Relaxed structures: SrRuOsO6

The amount of S in SrRuOsO6 was varied, by putting it in place of one O atom in cells of 27 and 9 atoms. In each cell the atoms and the lattice relaxed.

S substituting for O in SrRuOsO6 (P312), 5.56% S, spin-polarized, relaxed in r2SCAN (doubtful):
27
Lattice="2.4464 -4.6152 -5.2034 -5.4321 -0.0012 -5.4864 2.449 4.617 -5.2035" pbc="T T T"
O -2.097 -2.906 -12.229
O 2.642 0.017 -12.178
O -2.115 2.888 -12.226
Sr -0.219 0.003 -10.621
Sr 4.387 0.001 -10.544
O -3.56 0.014 -9.089
O -1.185 -1.628 -8.992
O -1.212 1.624 -8.991
O 1.433 -2.786 -8.895
O 1.847 0.01 -8.887
O 1.447 2.778 -8.89
Os -0.273 -2.987 -7.982
Ru -2.906 -1.496 -8.029
Os -2.899 1.501 -8.031
Ru -0.274 2.993 -7.982
Ru 2.405 -1.526 -7.775
Os 2.405 1.52 -7.768
O -1.91 -2.8 -6.964
O -2.242 0.012 -7.004
O -1.932 2.796 -6.962
O 0.741 -1.772 -6.781
O 0.771 1.75 -6.772
O 3.047 0.015 -6.722
Sr -0.216 -0.005 -5.251
S -3.364 -0.004 -4.267
O 1.585 -2.846 -3.593
O 1.612 2.842 -3.596

S substituting for O in SrRuOsO6 (P312), 5.56% S, spin-polarized, relaxed in PBEsol (doubtful):
27
Lattice="2.4478 -4.6228 -5.0784 -5.446 -0.0047 -5.3565 2.4586 4.6315 -5.0808" pbc="T T T"
O -2.076 -2.897 -11.924
O 2.644 0.042 -11.887
O -2.122 2.87 -11.938
Sr -0.238 0.011 -10.383
Sr 4.417 0 -10.302
O -3.563 0.021 -8.866
O -1.191 -1.651 -8.775
O -1.252 1.634 -8.792
O 1.428 -2.784 -8.68
O 1.847 0.032 -8.675
O 1.448 2.776 -8.69
Os -0.262 -2.99 -7.79
Ru -2.91 -1.515 -7.837
Os -2.903 1.497 -7.836
Ru -0.279 3.015 -7.799
Ru 2.419 -1.518 -7.593
Os 2.403 1.53 -7.594
O -1.9 -2.808 -6.795
O -2.275 0.02 -6.814
O -1.935 2.786 -6.795
O 0.746 -1.784 -6.612
O 3.038 0.038 -6.556
O 0.795 1.763 -6.605
Sr -0.213 -0.006 -5.129
S -3.367 -0.001 -4.168
O 1.566 -2.854 -3.512
O 1.628 2.833 -3.515

S substituting for O in SrRuOsO6 (P312), 16.7% S, spin-polarized, relaxed in r2SCAN (doubtful):
9
Lattice="-0.3815 -0.0096 -5.4103 2.6644 -4.6885 0.1895 -2.6763 -4.6954 -0.2099" pbc="T T T"
S -0.903 -4.695 -4.135
O -1.076 -7.65 -3.725
O -1.044 -1.744 -3.711
Ru -0.153 -6.307 -2.668
Os -0.143 -3.082 -2.653
O 0.389 -4.683 -1.693
O 0.884 -7.556 -1.466
O 0.855 -1.853 -1.466
Sr 2.281 -4.692 -0.015

S substituting for O in SrRuOsO6 (P312), 16.7% S, spin-polarized, relaxed in PBEsol:
9
Lattice="-0.4056 -0.0112 -5.2697 2.6479 -4.6851 0.1962 -2.6943 -4.7115 -0.2164" pbc="T T T"
S -0.938 -4.703 -4.028
O -1.137 -7.658 -3.641
O -1.056 -1.766 -3.622
Ru -0.182 -6.313 -2.607
Os -0.158 -3.093 -2.592
O 0.335 -4.676 -1.627
O 0.866 -7.549 -1.407
O 0.839 -1.875 -1.419
Sr 2.272 -4.683 -0.021
